Relaxed structures: Co5NiSe8

In Co5NiSe8, every Co atom was replaced by Fe, Zn or Ir. Each began in the structure of Co5NiSe8, and the atoms and the lattice relaxed within its symmetry.

Co5NiSe8 (F-43m), relaxed in PBEsol (VASP):
{"group": "F-43m", "cell": {"a": 9.7}, "sites": [["Co", "4c", 0.25, 0.25, 0.25], ["Co", "16e", 0.1248, 0.1248, 0.6248], ["Ni", "4a", 0, 0, 0], ["Se", "16e", 0.118, 0.118, 0.382], ["Se", "16e", 0.1342, 0.1342, 0.8658]]}

Zn5NiSe8 (F-43m), relaxed in PBEsol (VASP):
{"group": "F-43m", "cell": {"a": 10.436}, "sites": [["Ni", "4a", 0, 0, 0], ["Se", "16e", 0.1181, 0.1181, 0.3819], ["Se", "16e", 0.1262, 0.1262, 0.8738], ["Zn", "4c", 0.25, 0.25, 0.25], ["Zn", "16e", 0.1247, 0.1247, 0.6247]]}

Ir5NiSe8 (F-43m), relaxed in PBEsol (VASP):
{"group": "F-43m", "cell": {"a": 10.212}, "sites": [["Ir", "4c", 0.25, 0.25, 0.25], ["Ir", "16e", 0.1278, 0.1278, 0.6278], ["Ni", "4a", 0, 0, 0], ["Se", "16e", 0.1158, 0.1158, 0.3842], ["Se", "16e", 0.1301, 0.1301, 0.8699]]}

Ir5NiSe8 (F-43m), held on the lattice of Co5NiSe8, relaxed in r2SCAN (VASP):
{"group": "F-43m", "cell": {"a": 9.804}, "sites": [["Ir", "4c", 0.25, 0.25, 0.25], ["Ir", "16e", 0.1284, 0.1284, 0.6284], ["Ni", "4a", 0, 0, 0], ["Se", "16e", 0.1168, 0.1168, 0.3832], ["Se", "16e", 0.1267, 0.1267, 0.8733]]}

Ir5NiSe8 (F-43m), held on the lattice of Co5NiSe8, relaxed in PBEsol (VASP):
{"group": "F-43m", "cell": {"a": 9.7}, "sites": [["Ir", "4c", 0.25, 0.25, 0.25], ["Ir", "16e", 0.1291, 0.1291, 0.6291], ["Ni", "4a", 0, 0, 0], ["Se", "16e", 0.1166, 0.1166, 0.3834], ["Se", "16e", 0.126, 0.126, 0.874]]}
